Relaxed structures: Fe4PtNi5

Biaxial strain was applied to Fe4PtNi5 in the (100) plane. Positive strain is tensile. Indices refer to the conventional cell of the ordered crystal (P2/m). On the tetragonal axes of the simpler crystal in which Fe and Pt aren't told apart, (100) is of the type {201}. The atoms and the rest of the lattice relaxed, so that the only stress is the imposed one.

Fe4PtNi5 (P2/m), -1.5% biaxial strain in the (100) plane, spin-polarized, relaxed in PBEsol (VASP):
{"group": "P2/m", "cell": {"a": 6.187, "b": 2.5, "c": 7.431, "beta": 105.37}, "sites": [["Fe", "2m", 0.2005, 0, 0.5971], ["Fe", "2m", 0.4055, 0, 0.2043], ["Ni", "1h", 0.5, 0.5, 0.5], ["Ni", "2n", 0.1005, 0.5, 0.309], ["Ni", "2n", 0.3068, 0.5, 0.8951], ["Pt", "1a", 0, 0, 0]]}

Fe4PtNi5 (P2/m), -3% biaxial strain in the (100) plane, spin-polarized, relaxed in PBEsol (VASP):
{"group": "P2/m", "cell": {"a": 6.237, "b": 2.462, "c": 7.318, "beta": 104.55}, "sites": [["Fe", "2m", 0.2009, 0, 0.5988], ["Fe", "2m", 0.4042, 0, 0.2039], ["Ni", "1h", 0.5, 0.5, 0.5], ["Ni", "2n", 0.1022, 0.5, 0.3106], ["Ni", "2n", 0.3084, 0.5, 0.8963], ["Pt", "1a", 0, 0, 0]]}

Fe4PtNi5 (P2/m), -4.5% biaxial strain in the (100) plane, spin-polarized, relaxed in PBEsol (VASP):
{"group": "P2/m", "cell": {"a": 6.299, "b": 2.424, "c": 7.205, "beta": 103.22}, "sites": [["Fe", "2m", 0.2012, 0, 0.6016], ["Fe", "2m", 0.4023, 0, 0.2038], ["Ni", "1h", 0.5, 0.5, 0.5], ["Ni", "2n", 0.1053, 0.5, 0.3129], ["Ni", "2n", 0.3116, 0.5, 0.8984], ["Pt", "1a", 0, 0, 0]]}

Fe4PtNi5 (P2/m), -4.5% biaxial strain in the (100) plane, other dimensions held, spin-polarized, relaxed in PBEsol (VASP):
{"group": "P2/m", "cell": {"a": 6.121, "b": 2.424, "c": 7.205, "beta": 105.22}, "sites": [["Fe", "2m", 0.2021, 0, 0.6], ["Fe", "2m", 0.4045, 0, 0.2044], ["Ni", "1h", 0.5, 0.5, 0.5], ["Ni", "2n", 0.102, 0.5, 0.3117], ["Ni", "2n", 0.309, 0.5, 0.8967], ["Pt", "1a", 0, 0, 0]]}
